Relaxed structures: HfV2MoN4

Biaxial strain was applied to HfV2MoN4 in the (001) plane. Positive strain is tensile. Indices refer to the conventional cell of the ordered crystal (P2/m). The atoms and the rest of the lattice relaxed, so that the only stress is the imposed one.

HfV2MoN4 (P2/m), -0.8% biaxial strain in the (001) plane, relaxed in PBE (VASP):
{"group": "P2/m", "cell": {"a": 4.923, "b": 2.863, "c": 5.579, "beta": 90.14}, "sites": [["Hf", "1h", 0.5, 0.5, 0.5], ["Mo", "1a", 0, 0, 0], ["N", "2m", 0.3318, 0, 0.7597], ["N", "2n", 0.1584, 0.5, 0.2521], ["V", "1c", 0, 0, 0.5], ["V", "1e", 0.5, 0.5, 0]]}

HfV2MoN4 (P2/m), -1.6% biaxial strain in the (001) plane, relaxed in PBE (VASP):
{"group": "P2/m", "cell": {"a": 4.883, "b": 2.84, "c": 5.6, "beta": 90.14}, "sites": [["Hf", "1h", 0.5, 0.5, 0.5], ["Mo", "1a", 0, 0, 0], ["N", "2m", 0.332, 0, 0.7602], ["N", "2n", 0.1584, 0.5, 0.2519], ["V", "1c", 0, 0, 0.5], ["V", "1e", 0.5, 0.5, 0]]}

HfV2MoN4 (P2/m), -2.4% biaxial strain in the (001) plane, relaxed in PBE (VASP):
{"group": "P2/m", "cell": {"a": 4.843, "b": 2.817, "c": 5.621, "beta": 90.13}, "sites": [["Hf", "1h", 0.5, 0.5, 0.5], ["Mo", "1a", 0, 0, 0], ["N", "2m", 0.3322, 0, 0.7607], ["N", "2n", 0.1583, 0.5, 0.2517], ["V", "1c", 0, 0, 0.5], ["V", "1e", 0.5, 0.5, 0]]}

HfV2MoN4 (P2/m), -2.4% biaxial strain in the (001) plane, other dimensions held, relaxed in PBE (VASP):
{"group": "P2/m", "cell": {"a": 4.843, "b": 2.817, "c": 5.557, "beta": 90.13}, "sites": [["Hf", "1h", 0.5, 0.5, 0.5], ["Mo", "1a", 0, 0, 0], ["N", "2m", 0.3321, 0, 0.7604], ["N", "2n", 0.1581, 0.5, 0.252], ["V", "1c", 0, 0, 0.5], ["V", "1e", 0.5, 0.5, 0]]}
